Tetragonal Lu4FeMg3 from first principles

This crystal was derived from Sc4FeZn3 (P4/mmm) by replacing Sc by Lu, then replacing Zn by Mg.

Method
r2SCAN: meta-GGA DFT, gave the structure
HSE06: hybrid DFT, relaxed for itself
PBEsol: plane-wave DFT, relaxed for itself
PET-OMat-S: machine-learned potential, relaxed for itself

Computing times, on virtual CPUs of a shared AMD EPYC server
Method | k-points | One run
r2SCAN | 11×11×3 | 2 min on 1 CPU
PBEsol | 11×11×3 | 60 s on 1 CPU
r2SCAN+rVV10 | 11×11×3 | 48 s on 1 CPU
HSE06 | 9×9×3 | 2 min on 8 CPUs
PET-OMat-S | n/a | under 1 s on 1 CPU
PBEsol+DMFT (w2dynamics) | 10×10×2 | not given
One run is the wall time to compute the 8-atom cell from scratch, at fixed geometry with those k-points, plus any analysis of its bands, orbitals and charges, which differs between methods. DMFT's k-points and times are for primitive cells, which can have fewer atoms, and one run covers its bands and all the iterations of its loop.

The cell's proportions changed by 25% as it relaxed. The properties listed below are for a state with no moment on Fe. HSE06 tends to make a metal's bands too wide and its moments too large, so a GGA is often nearer to measurement. The density of states is a broadened average over interpolated bands, and can be 20% or more from the value at the Fermi level itself.

Structure
data_Lu4FeMg3
_symmetry_space_group_name_H-M 'P4/mmm'
_symmetry_Int_Tables_number 123
_cell_length_a 3.318
_cell_length_b 3.318
_cell_length_c 17.046
_cell_angle_alpha 90
_cell_angle_beta 90
_cell_angle_gamma 90
loop_
_atom_site_label
_atom_site_fract_x
_atom_site_fract_y
_atom_site_fract_z
Lu1 0 0 0.0907
Lu2 0 0 0.3646
Fe1 0.5 0.5 0
Mg1 0.5 0.5 0.5
Mg2 0.5 0.5 0.2309

Properties
Property | r2SCAN | HSE06 | PBEsol | PET-OMat-S
Formation energy (eV/atom) | 0.005 | 0.048 | −0.030 | −0.031
Volume per atom (Å³) | 23.46 | 24.03 | 22.84 | 23.94
Bulk modulus (GPa) | 56 | n/a | 55 | 48
Density of states at E_F (states/eV per atom) | 0.50 | 0.35 | 0.75 | n/a
Shear modulus (GPa) | 35 | n/a | 31 | 27
Debye temperature from elasticity (K) | 253 | n/a | 237 | 222
Highest phonon at Γ (cm⁻¹) | n/a | n/a | 226 | 207

It has no band gap in r2SCAN. It has none in HSE06 either. Dynamical mean-field theory (PBEsol+DMFT in w2dynamics; U = 6.6 eV and J = 0.82 eV on Fe d; no 4f states) describes the paramagnet at 600 K. Such results depend on U and J. The paramagnet is a Fermi liquid. It has a mass enhancement of 1.1 and no large unscreened d moment.

Stability
At 0 K, PBEsol finds no imaginary vibration at the zone centre.